Crystal record: Ti2Nb2VN5 (I4mm)

The starting structure is that of TiN (Fm-3m), with 2/5 of the Ti replaced by Nb and 1/5 of the Ti replaced by V in one ordered arrangement.

How was it computed?
We optimised the atoms and lattice with plane-wave PBEsol in VASP, keeping the symmetry. For comparison we relaxed it with the machine-learned potential PET-OMat-S.

Computing times, on virtual CPUs of a shared server
Method | k-points | One run
PBEsol (VASP) | 9×9×9 | 4.4 min on 2 CPUs
SCAN (VASP) | 9×9×9 | 12 min on 2 CPUs
PET-OMat-S | n/a | under 1 s on 1 CPU
One run is the wall time to compute the 10-atom cell from scratch, at fixed geometry with those k-points, plus any analysis of its bands, orbitals and charges, which differs between methods.

A machine-learned potential finds that this structure, once disturbed, distorts and gains at least 6 meV per atom. The density of states is a broadened average over interpolated bands, and can be 20% or more from the value at the Fermi level itself. The k-mesh alone can make changes of about 3% in the density of states, so its trend here is hardly resolved.

Where are the atoms?
The crystal is tetragonal (I4mm). Its primitive cell in extended XYZ format, in Å:
10
Lattice="0 0 3.0138 0 -3.0138 0 10.6749 1.5069 1.5069" pbc="T T T"
N 2.203 0 3.014
N 4.224 -1.507 1.507
N 6.336 0 3.014
N 8.607 -1.507 1.507
N 10.665 0 3.014
Ti 4.172 0 3.014
Ti 8.472 0 3.014
V 2.128 -1.507 1.507
Nb 0.128 0 3.014
Nb 6.439 -1.507 1.507

What does the calculation predict?
Method | Formation energy (eV/atom) | Volume per atom (Å³) | Bulk modulus (GPa) | Density of states at E_F (states/eV per atom)
PBEsol | −1.493 | 9.70 | n/a | 0.51
PET-OMat-S | −1.272 | 10.14 | 272 | n/a

It has no band gap in PBEsol, and the states at the Fermi level are mainly V d, Ti d and Nb d.

What is known of its stability?
At 0 K, PET-OMat-S finds it unstable, with imaginary vibration in a supercell of 40 atoms (down to 162i cm⁻¹).